Relaxed structures: RuCo2Ni2Al5

In RuCo2Ni2Al5, a fraction x of the Ni atoms was replaced by Pt. Every composition used one cell of 10 atoms with 2 of these sites, and the atoms and the lattice relaxed.

RuCo2Ni2Al5 (Amm2), spin-polarized, relaxed in PBEsol:
{"group": "Amm2", "cell": {"a": 2.919, "b": 4.035, "c": 20.173}, "sites": [["Al", "2b", 0.5, 0, 0.0981], ["Al", "2b", 0.5, 0, 0.3025], ["Al", "2b", 0.5, 0, 0.4981], ["Al", "2b", 0.5, 0, 0.7022], ["Al", "2b", 0.5, 0, 0.8993], ["Co", "2a", 0, 0, 0.4009], ["Co", "2a", 0, 0, 0.8031], ["Ni", "2a", 0, 0, 0.5975], ["Ni", "2a", 0, 0, 0.9989], ["Ru", "2a", 0, 0, 0.1994]]}

RuCo2NiPtAl5 (Amm2), relaxed in PBEsol:
{"group": "Amm2", "cell": {"a": 3.038, "b": 4.046, "c": 20.201}, "sites": [["Al", "2b", 0.5, 0, 0.1032], ["Al", "2b", 0.5, 0, 0.3027], ["Al", "2b", 0.5, 0, 0.4972], ["Al", "2b", 0.5, 0, 0.7026], ["Al", "2b", 0.5, 0, 0.8941], ["Co", "2a", 0, 0, 0.4002], ["Co", "2a", 0, 0, 0.8019], ["Ni", "2a", 0, 0, 0.5977], ["Pt", "2a", 0, 0, 0.9993], ["Ru", "2a", 0, 0, 0.2011]]}

RuCo2Pt2Al5 (Amm2), relaxed in PBEsol:
{"group": "Amm2", "cell": {"a": 3.13, "b": 4.056, "c": 20.269}, "sites": [["Al", "2b", 0.5, 0, 0.1041], ["Al", "2b", 0.5, 0, 0.3034], ["Al", "2b", 0.5, 0, 0.4917], ["Al", "2b", 0.5, 0, 0.7083], ["Al", "2b", 0.5, 0, 0.8935], ["Co", "2a", 0, 0, 0.3992], ["Co", "2a", 0, 0, 0.8032], ["Pt", "2a", 0, 0, 0.5973], ["Pt", "2a", 0, 0, 0.9971], ["Ru", "2a", 0, 0, 0.2022]]}
